Crystal record: Co2PtAl (Pmmm)

The starting structure is that of CoPt (P4/mmm), with half of the Pt replaced by Al in one ordered arrangement.

How was it computed?
Structure relaxed by PBEsol in the program VASP. Relaxed separately: the machine-learned potential PET-OMat-S.

Computing times, on virtual CPUs of a shared server
Method | k-points | One run
PBEsol (VASP) | 13×10×7 | 3.1 min on 1 CPU
PET-OMat-S | n/a | under 1 s on 1 CPU
One run is the wall time to compute the 4-atom cell from scratch, at fixed geometry with those k-points, plus any analysis of its bands, orbitals and charges, which differs between methods.

The density of states is a broadened average over interpolated bands, and can be 20% or more from the value at the Fermi level itself. The Fermi velocity is from interpolated bands, which at times puts it 10 to 20% too low. Bulk Co2PtAl was computed with parallel spins. At its relaxed geometry under PBEsol, the lower of two antiparallel starts ends about 40 meV per magnetic atom higher, and no other order was tried.

Where are the atoms?
The crystal is orthorhombic (Pmmm). Its primitive cell in POSCAR format:
Co2PtAl
1.0
2.6549 0 0
0 3.5958 0
0 0 5.131
Al Co Pt
1 2 1
Direct
0.5 0.5 0.5
0 0 0.7392
0 0 0.2608
0.5 0.5 0

What does the calculation predict?
Formation energy (eV/atom): PBEsol gives −0.277, PET-OMat-S gives −0.277
Spin moment per atom (μB): PBEsol gives 0.61
Volume per atom (Å³): PBEsol gives 12.25, PET-OMat-S gives 12.77
Bulk modulus (GPa): PBEsol gives 212, PET-OMat-S gives 173
Density of states at E_F (states/eV per atom): PBEsol gives 1.17
Shear modulus (GPa): PBEsol gives 86, PET-OMat-S gives 73
Debye temperature from elasticity (K): PBEsol gives 396, PET-OMat-S gives 367
Highest phonon at Γ (cm⁻¹): PBEsol gives 331, PET-OMat-S gives 311
Mean Fermi velocity (10⁵ m/s): PBEsol gives 2.3

It has no band gap in PBEsol, and the states at the Fermi level are mainly Co d.

What is known of its stability?
At 0 K, PBEsol finds no imaginary vibration at the zone centre.